Magnetic moments of LiNiGaF6 (P-31c)

The starting structure is that of LiPdAlF6 (P-31c), with Pd replaced by Ni, and Al replaced by Ga.

VASP relaxed the atoms and the lattice in PBE+U, with PBE PAW potentials (Li_sv, F, Ni_pv, Ga_d), a 520 eV cutoff, Gaussian smearing of 0.05 eV, U = 6.2 eV on Ni d and 5×5×3 k-points along the computed cell's own vectors. r2SCAN was run once at that geometry, with no U, from the same starting spins. The spins are collinear and spin–orbit coupling is left out, so no moment has an orbital part. An atom's moment is the part within a sphere round it, so the atoms' moments needn't add up to the cell's. In a test, such moments on V to Ni lay typically 0.2 to 0.4 μB from measured ordered moments. In a test, a search of spin orders like the one below ended with antiparallel spins for three in four known antiferromagnets, and with parallel ones for seven in eight ferromagnets.

Computing times, on virtual CPUs of a shared server
Method | k-points | Work | Runs | Total CPU time
PBE+U (VASP) | 5×5×3 | 1 cell of 18 atoms, relaxed | 3 | 30 min
r2SCAN (VASP) | 5×5×3 | 1 cell of 18 atoms, fixed geometry | 1 | 37 min
A total includes any relaxation, mostly from another method's geometry, and further runs for band edges, spin states, other properties or references, whose cells and meshes can differ.

The PBE+U formation energy is against the pure elements, each relaxed by the same method but with no U on Ni. It includes the fitted corrections of Wang et al. (2021) that the Materials Project uses: −0.462 eV for each F and −2.541 eV for each Ni. In a test on known compounds, such values lay typically 0.05 eV per atom from measured enthalpies, and over 0.18 in one case of ten. It doesn't show whether the crystal is stable against other compounds.

Net spin moment of the 18-atom cell: PBE+U gives 4.00 μB, r2SCAN gives 4.00 μB
Formation energy: PBE+U gives −2.804 eV/atom
Volume: PBE+U gives 10.79 Å³ per atom

In PBE+U the state given has parallel spins, and a gap at the computed k-points. Its spins started with sizes of 3 μB on Ni. The crystal was first relaxed from a start with parallel spins, and one other pattern of signs was then tried at that geometry. The first state is the one given. The other had antiparallel spins that cancel, and lay within 1 meV per atom of Ni of it, above or below. So small a difference leaves the true order open. The relaxation kept the symmetry of the atoms and their starting spins. Any distortions of under 0.02 Å were then averaged out.

The crystal is trigonal (P-31c). Its 18-atom cell in POSCAR format:
LiNiGaF6
1.0
5.0094 0 0
-2.5047 4.3382 0
0 0 8.9383
Li F Ni Ga
2 12 2 2
Direct
0.3333 0.6667 0.25
0.6667 0.3333 0.75
0.3448 0.3306 0.1306
0.6552 0.9858 0.6306
0.0142 0.6694 0.6306
0.3306 0.3448 0.6306
0.6694 0.6552 0.3694
0.6694 0.0142 0.1306
0.9858 0.6552 0.1306
0.9858 0.3306 0.3694
0.3306 0.9858 0.8694
0.3448 0.0142 0.3694
0.6552 0.6694 0.8694
0.0142 0.3448 0.8694
0 0 0
0 0 0.5
0.6667 0.3333 0.25
0.3333 0.6667 0.75

Spin moments in μB, in the same order of atoms:
PBE+U: 0.00 0.00 0.02 0.02 0.02 0.02 0.02 0.02 0.02 0.02 0.02 0.02 0.02 0.02 1.86 1.86 0.01 0.01
r2SCAN: 0.00 0.00 0.03 0.03 0.03 0.03 0.03 0.03 0.03 0.03 0.03 0.03 0.03 0.03 1.79 1.79 0.01 0.01